Relaxed structures: Cd2SSe

Biaxial strain was applied to Cd2SSe in the (0001) plane. Positive strain is tensile. Indices refer to the conventional cell of the ordered crystal (R3m). On the cubic axes of the simpler crystal in which S and Se aren't told apart, (0001) is of the type {111}. The atoms and the rest of the lattice relaxed, so that the only stress is the imposed one.

Cd2SSe (R3m), +0.5% biaxial strain in the (0001) plane, relaxed in PBE (VASP):
{"group": "R3m", "cell": {"a": 4.309, "c": 83.791}, "sites": [["Cd", "3a", 0, 0, 0.1259], ["Cd", "3a", 0, 0, 0.2492], ["Cd", "3a", 0, 0, 0.3759], ["Cd", "3a", 0, 0, 0.4992], ["Cd", "3a", 0, 0, 0.6259], ["Cd", "3a", 0, 0, 0.7526], ["Cd", "3a", 0, 0, 0.8725], ["Cd", "3a", 0, 0, 0.9992], ["S", "3a", 0, 0, 0.0952], ["S", "3a", 0, 0, 0.4685], ["S", "3a", 0, 0, 0.8419], ["S", "3a", 0, 0, 0.9685], ["Se", "3a", 0, 0, 0.2172], ["Se", "3a", 0, 0, 0.3439], ["Se", "3a", 0, 0, 0.5939], ["Se", "3a", 0, 0, 0.7205]]}

Cd2SSe (R3m), +1% biaxial strain in the (0001) plane, relaxed in PBE (VASP):
{"group": "R3m", "cell": {"a": 4.331, "c": 83.444}, "sites": [["Cd", "3a", 0, 0, 0.126], ["Cd", "3a", 0, 0, 0.2493], ["Cd", "3a", 0, 0, 0.376], ["Cd", "3a", 0, 0, 0.4993], ["Cd", "3a", 0, 0, 0.626], ["Cd", "3a", 0, 0, 0.7527], ["Cd", "3a", 0, 0, 0.8726], ["Cd", "3a", 0, 0, 0.9993], ["S", "3a", 0, 0, 0.0951], ["S", "3a", 0, 0, 0.4684], ["S", "3a", 0, 0, 0.8418], ["S", "3a", 0, 0, 0.9685], ["Se", "3a", 0, 0, 0.2171], ["Se", "3a", 0, 0, 0.3438], ["Se", "3a", 0, 0, 0.5938], ["Se", "3a", 0, 0, 0.7205]]}

Cd2SSe (R3m), +1.5% biaxial strain in the (0001) plane, relaxed in PBE (VASP):
{"group": "R3m", "cell": {"a": 4.352, "c": 83.11}, "sites": [["Cd", "3a", 0, 0, 0.126], ["Cd", "3a", 0, 0, 0.2493], ["Cd", "3a", 0, 0, 0.376], ["Cd", "3a", 0, 0, 0.4994], ["Cd", "3a", 0, 0, 0.626], ["Cd", "3a", 0, 0, 0.7527], ["Cd", "3a", 0, 0, 0.8727], ["Cd", "3a", 0, 0, 0.9993], ["S", "3a", 0, 0, 0.095], ["S", "3a", 0, 0, 0.4684], ["S", "3a", 0, 0, 0.8417], ["S", "3a", 0, 0, 0.9684], ["Se", "3a", 0, 0, 0.2171], ["Se", "3a", 0, 0, 0.3438], ["Se", "3a", 0, 0, 0.5937], ["Se", "3a", 0, 0, 0.7204]]}

Cd2SSe (R3m), +1.5% biaxial strain in the (0001) plane, other dimensions held, relaxed in PBE (VASP):
{"group": "R3m", "cell": {"a": 4.352, "c": 84.14}, "sites": [["Cd", "3a", 0, 0, 0.1259], ["Cd", "3a", 0, 0, 0.2492], ["Cd", "3a", 0, 0, 0.3759], ["Cd", "3a", 0, 0, 0.4993], ["Cd", "3a", 0, 0, 0.6259], ["Cd", "3a", 0, 0, 0.7526], ["Cd", "3a", 0, 0, 0.8726], ["Cd", "3a", 0, 0, 0.9992], ["S", "3a", 0, 0, 0.0951], ["S", "3a", 0, 0, 0.4685], ["S", "3a", 0, 0, 0.8419], ["S", "3a", 0, 0, 0.9685], ["Se", "3a", 0, 0, 0.2172], ["Se", "3a", 0, 0, 0.3438], ["Se", "3a", 0, 0, 0.5938], ["Se", "3a", 0, 0, 0.7204]]}
